Sm2Co12P7 (P-6)

The starting structure is Materials Project mp-1005690.

Method
VASP relaxed the atoms and the lattice in PBE, with PBE PAW potentials (P, Co, Sm_3), a 520 eV cutoff, Gaussian smearing of 0.1 eV and 4×4×7 k-points along the computed cell's own vectors. The spins are collinear and spin–orbit coupling is left out, so no moment has an orbital part. An atom's moment is the part within a sphere round it, so the atoms' moments needn't add up to the cell's. In a test, such moments on V to Ni lay typically 0.2 to 0.4 μB from measured ordered moments. In a test, a search of spin orders like the one below ended with antiparallel spins for three in four known antiferromagnets, and with parallel ones for seven in eight ferromagnets.

Computing times, on virtual CPUs of a shared Intel Xeon server
Method | k-points | Work | Runs | Total CPU time
PBE (VASP) | 4×4×7 | 1 cell of 21 atoms, relaxed | 4 | 13 h
A total includes any relaxation, mostly from another method's geometry, and further runs for band edges, spin states, other properties or references, whose cells and meshes can differ.

The 4f electrons of Sm are frozen in the core, as in Sm³⁺, so no computed moment includes theirs. By Hund's rules the free ion has 0.71 μB, from spin and orbit together, and a crystal's field can lower that. The PBE formation energy is against the pure elements, each relaxed by the same method, and has no fitted corrections. In a test on known compounds, such values lay typically 0.05 eV per atom from measured enthalpies, and over 0.18 in one case of ten. It doesn't show whether the crystal is stable against other compounds.

Structure
The crystal is hexagonal (P-6). Its 21-atom cell in POSCAR format:
Sm2Co12P7
1.0
9.0479 0 0
-4.5239 7.8357 0
0 0 3.611
P Co Sm
7 12 2
Direct
0.9337 0.3747 0.5
0.6253 0.5589 0.5
0.4411 0.0663 0.5
0.3333 0.6667 0
0.0392 0.7763 0
0.2237 0.2629 0
0.7371 0.9608 0
0.2748 0.0407 0
0.9593 0.2341 0
0.7659 0.7252 0
0.9006 0.6154 0.5
0.3846 0.2852 0.5
0.7148 0.0994 0.5
0.0622 0.5474 0
0.4526 0.5148 0
0.4852 0.9378 0
0.2308 0.7966 0.5
0.2034 0.4343 0.5
0.5657 0.7692 0.5
0 0 0.5
0.6667 0.3333 0

Spin moments in μB, without the 4f electrons of Sm, in the same order of atoms:
PBE: 0.00 0.00 0.00 −0.02 0.00 0.00 0.00 0.41 0.41 0.41 0.25 0.25 0.25 0.32 0.32 0.32 0.81 0.81 0.81 0.00 0.00

Results
Net spin moment of the 21-atom cell, without the 4f electrons of Sm: PBE gives 5.18 μB
Formation energy: PBE gives −0.782 eV/atom
Volume: PBE gives 12.19 Å³ per atom

In PBE the state given has parallel spins, and no gap or one of under 0.1 eV. Its spins started with sizes of 2.5 μB on Co. The crystal was first relaxed from a start with parallel spins, and two other patterns of signs were then tried at that geometry. The first state is the one given. The nearest other had antiparallel spins that don't cancel, with a net moment of 2.26 μB for this cell, and lay 10 meV per atom of Co above it. An order that wasn't tried may lie lower. The relaxation kept the symmetry of the atoms and their starting spins. Any distortions of under 0.02 Å were then averaged out.